Relaxed structures: GeSi4C

In GeSi4C, a fraction x of the Ge atoms was replaced by Sn. Every composition used one cell of 12 atoms with 2 of these sites, and the atoms and the lattice relaxed.

GeSi4C (Cm), relaxed in r2SCAN:
{"group": "Cm", "cell": {"a": 6.288, "b": 3.627, "c": 9.02, "beta": 90.01}, "sites": [["C", "2a", 0.3333, 0, 0.1612], ["Ge", "2a", 0.1669, 0.5, 0.5857], ["Si", "2a", 0.1665, 0.5, 0.849], ["Si", "2a", 0.3334, 0, 0.949], ["Si", "2a", 0.4999, 0.5, 0.223], ["Si", "2a", 0.5, 0.5, 0.4821]]}

GeSi4C (Cm), relaxed in PBEsol:
{"group": "Cm", "cell": {"a": 6.249, "b": 3.599, "c": 9.042, "beta": 90.02}, "sites": [["C", "2a", 0.3335, 0, 0.1624], ["Ge", "2a", 0.1675, 0.5, 0.5871], ["Si", "2a", 0.1661, 0.5, 0.849], ["Si", "2a", 0.3335, 0, 0.9511], ["Si", "2a", 0.4995, 0.5, 0.2209], ["Si", "2a", 0.4999, 0.5, 0.4794]]}

GeSi4C (Cm), relaxed in r2SCAN+SOC:
{"group": "Cm", "cell": {"a": 6.287, "b": 3.627, "c": 9.02, "beta": 90.0}, "sites": [["C", "2a", 0.3333, 0, 0.8388], ["Ge", "2a", 0.1669, 0.5, 0.4142], ["Si", "2a", 0.1665, 0.5, 0.151], ["Si", "2a", 0.3335, 0, 0.051], ["Si", "2a", 0.4999, 0.5, 0.777], ["Si", "2a", 0.4999, 0.5, 0.5179]]}

GeSi4C (Cm), relaxed in HSE06:
{"group": "Cm", "cell": {"a": 6.269, "b": 3.621, "c": 9.019, "beta": 90.0}, "sites": [["C", "2a", 0.1667, 0.5, 0.8388], ["Ge", "2a", 0.3334, 0, 0.4142], ["Si", "2a", 0, 0, 0.5184], ["Si", "2a", 0.1667, 0.5, 0.0507], ["Si", "2a", 0.3333, 0, 0.1507], ["Si", "2a", 0.5, 0.5, 0.7773]]}

GeSi4C (Cm), relaxed in HSE12s:
{"group": "Cm", "cell": {"a": 6.26, "b": 3.616, "c": 9.007, "beta": 90.0}, "sites": [["C", "2a", 0.1667, 0.5, 0.8389], ["Ge", "2a", 0.3335, 0, 0.4142], ["Si", "2a", 0, 0, 0.5184], ["Si", "2a", 0.1667, 0.5, 0.0506], ["Si", "2a", 0.3332, 0, 0.1506], ["Si", "2a", 0.5, 0.5, 0.7774]]}

SnGeSi8C2 (Cm), relaxed in r2SCAN:
{"group": "Cm", "cell": {"a": 19.487, "b": 3.65, "c": 6.418, "beta": 109.17}, "sites": [["C", "2a", 0.4196, 0, 0.0917], ["C", "2a", 0.4205, 0.5, 0.5779], ["Ge", "2a", 0.2076, 0, 0.5403], ["Si", "2a", 0.0237, 0, 0.6852], ["Si", "2a", 0.0241, 0.5, 0.1947], ["Si", "2a", 0.0666, 0.5, 0.9023], ["Si", "2a", 0.0758, 0, 0.4089], ["Si", "2a", 0.2626, 0.5, 0.7503], ["Si", "2a", 0.2651, 0, 0.2806], ["Si", "2a", 0.3903, 0.5, 0.8934], ["Si", "2a", 0.3907, 0, 0.3908], ["Sn", "2a", 0.2034, 0.5, 0.0338]]}

SnGeSi8C2 (Cm), relaxed in PBEsol:
{"group": "Cm", "cell": {"a": 19.565, "b": 3.619, "c": 6.301, "beta": 108.77}, "sites": [["C", "2a", 0.4185, 0, 0.7504], ["C", "2a", 0.4201, 0.5, 0.256], ["Ge", "2a", 0.2047, 0, 0.8691], ["Si", "2a", 0.0221, 0.5, 0.8507], ["Si", "2a", 0.0228, 0, 0.3606], ["Si", "2a", 0.0672, 0.5, 0.2311], ["Si", "2a", 0.0745, 0, 0.7427], ["Si", "2a", 0.2648, 0.5, 0.7826], ["Si", "2a", 0.2676, 0, 0.2493], ["Si", "2a", 0.3919, 0.5, 0.8953], ["Si", "2a", 0.393, 0, 0.3893], ["Sn", "2a", 0.2029, 0.5, 0.3728]]}

SnGeSi8C2 (Cm), relaxed in r2SCAN+SOC (doubtful: it relaxed to a cell whose proportions differ from the given one's by over 8%):
{"group": "Cm", "cell": {"a": 19.374, "b": 3.521, "c": 6.854, "beta": 110.13}, "sites": [["C", "2a", 0.4189, 0, 0.7213], ["C", "2a", 0.4237, 0.5, 0.3499], ["Ge", "2a", 0.2139, 0, 0.8911], ["Si", "2a", 0.0211, 0, 0.3697], ["Si", "2a", 0.0249, 0.5, 0.8493], ["Si", "2a", 0.0579, 0.5, 0.2122], ["Si", "2a", 0.0809, 0, 0.7357], ["Si", "2a", 0.2637, 0.5, 0.7643], ["Si", "2a", 0.2656, 0, 0.2512], ["Si", "2a", 0.3892, 0.5, 0.8129], ["Si", "2a", 0.393, 0, 0.416], ["Sn", "2a", 0.1972, 0.5, 0.3764]]}

SnGeSi8C2 (Cm), relaxed in HSE06:
{"group": "Cm", "cell": {"a": 19.461, "b": 3.649, "c": 6.388, "beta": 109.09}, "sites": [["C", "2a", 0.4195, 0, 0.0905], ["C", "2a", 0.4204, 0.5, 0.581], ["Ge", "2a", 0.2075, 0, 0.5401], ["Si", "2a", 0.0236, 0, 0.6861], ["Si", "2a", 0.0238, 0.5, 0.1942], ["Si", "2a", 0.0672, 0.5, 0.9026], ["Si", "2a", 0.0755, 0, 0.4085], ["Si", "2a", 0.2626, 0.5, 0.7498], ["Si", "2a", 0.265, 0, 0.2799], ["Si", "2a", 0.3903, 0.5, 0.8913], ["Si", "2a", 0.3907, 0, 0.3916], ["Sn", "2a", 0.2039, 0.5, 0.0344]]}

SnGeSi8C2 (Cm), relaxed in HSE12s:
{"group": "Cm", "cell": {"a": 19.44, "b": 3.641, "c": 6.379, "beta": 109.09}, "sites": [["C", "2a", 0.4196, 0, 0.0907], ["C", "2a", 0.4205, 0.5, 0.5808], ["Ge", "2a", 0.2074, 0, 0.54], ["Si", "2a", 0.0235, 0, 0.6859], ["Si", "2a", 0.0237, 0.5, 0.1941], ["Si", "2a", 0.0671, 0.5, 0.9026], ["Si", "2a", 0.0755, 0, 0.4085], ["Si", "2a", 0.2627, 0.5, 0.7498], ["Si", "2a", 0.2651, 0, 0.2802], ["Si", "2a", 0.3904, 0.5, 0.8917], ["Si", "2a", 0.3908, 0, 0.3916], ["Sn", "2a", 0.2038, 0.5, 0.0341]]}

SnSi4C (Cm), relaxed in r2SCAN:
{"group": "Cm", "cell": {"a": 6.406, "b": 3.723, "c": 9.419, "beta": 90.14}, "sites": [["C", "2a", 0.1663, 0.5, 0.8409], ["Si", "2a", 0.0003, 0, 0.7863], ["Si", "2a", 0.1666, 0.5, 0.0435], ["Si", "2a", 0.3327, 0, 0.1339], ["Si", "2a", 0.4996, 0.5, 0.5387], ["Sn", "2a", 0.3345, 0, 0.4067]]}

SnSi4C (Cm), relaxed in PBEsol:
{"group": "Cm", "cell": {"a": 6.338, "b": 3.677, "c": 9.456, "beta": 90.02}, "sites": [["C", "2a", 0.1667, 0.5, 0.8397], ["Si", "2a", 0.0007, 0, 0.7889], ["Si", "2a", 0.1662, 0.5, 0.0416], ["Si", "2a", 0.3322, 0, 0.1337], ["Si", "2a", 0.4999, 0.5, 0.5418], ["Sn", "2a", 0.3343, 0, 0.4043]]}

SnSi4C (Cm), relaxed in r2SCAN+SOC:
{"group": "Cm", "cell": {"a": 6.409, "b": 3.722, "c": 9.417, "beta": 90.13}, "sites": [["C", "2a", 0.1663, 0.5, 0.8409], ["Si", "2a", 0.0003, 0, 0.7862], ["Si", "2a", 0.1666, 0.5, 0.0436], ["Si", "2a", 0.3327, 0, 0.134], ["Si", "2a", 0.4997, 0.5, 0.5386], ["Sn", "2a", 0.3344, 0, 0.4068]]}

SnSi4C (Cm), relaxed in HSE06:
{"group": "Cm", "cell": {"a": 6.377, "b": 3.718, "c": 9.402, "beta": 90.2}, "sites": [["C", "2a", 0.1662, 0.5, 0.8407], ["Si", "2a", 0.0001, 0, 0.7864], ["Si", "2a", 0.1666, 0.5, 0.0433], ["Si", "2a", 0.3324, 0, 0.1343], ["Si", "2a", 0.4995, 0.5, 0.5385], ["Sn", "2a", 0.3351, 0, 0.4069]]}

SnSi4C (Cm), relaxed in HSE12s:
{"group": "Cm", "cell": {"a": 6.366, "b": 3.709, "c": 9.395, "beta": 90.17}, "sites": [["C", "2a", 0.1664, 0.5, 0.8409], ["Si", "2a", 0.0001, 0, 0.7865], ["Si", "2a", 0.1667, 0.5, 0.0431], ["Si", "2a", 0.3325, 0, 0.1342], ["Si", "2a", 0.4994, 0.5, 0.5387], ["Sn", "2a", 0.335, 0, 0.4067]]}
